In4O4SeTe (C2/m)

This crystal was built from Bi4O4SeTe (C2/m; itself made from Bi2O2Se by substitution) by replacing Bi by In.

PBE: plane-wave DFT (VASP), gave the structure
MACE-MPA-0: machine-learned potential, relaxed for itself

Computing times, on virtual CPUs of a shared server
Method | k-points | One run
PBE (VASP) | 9×9×5 | 4.3 min on 8 CPUs
MACE-MPA-0 | n/a | under 1 s on 1 CPU
One run is the wall time to compute the 10-atom cell from scratch, at fixed geometry with those k-points, plus any analysis of its bands, orbitals and charges, which differs between methods.

An atom moved by 0.9 Å as the cell relaxed, so its bonds may not be those that it was built with. The cell's proportions changed by 86% as it relaxed. A machine-learned potential finds that this structure, once disturbed, distorts and gains at least 28 meV per atom. The density of states is a broadened average over interpolated bands, and can be 20% or more from the value at the Fermi level itself.

The crystal is monoclinic (C2/m). Its primitive cell in fractional coordinates:
a, b, c = 6.902, 6.902, 8.339 Å; α, β, γ = 72.75°, 72.75°, 31.43°
O 0.7242 0.7242 0.1399
O 0.2758 0.2758 0.8601
O 0.7339 0.7339 0.6305
O 0.2661 0.2661 0.3695
Se 0 0 0.5
Te 0 0 0
In 0.3217 0.3217 0.094
In 0.6651 0.6651 0.421
In 0.3349 0.3349 0.579
In 0.6783 0.6783 0.906

Formation energy (eV/atom): PBE gives −1.051, MACE-MPA-0 gives −1.186
Volume per atom (Å³): PBE gives 19.71, MACE-MPA-0 gives 19.53
Bulk modulus (GPa): MACE-MPA-0 gives 72
Density of states at E_F (states/eV per atom): PBE gives 0.23

It has no band gap in PBE.

At 0 K, MACE-MPA-0 finds it unstable, with imaginary vibration at the zone centre (down to 46i cm⁻¹).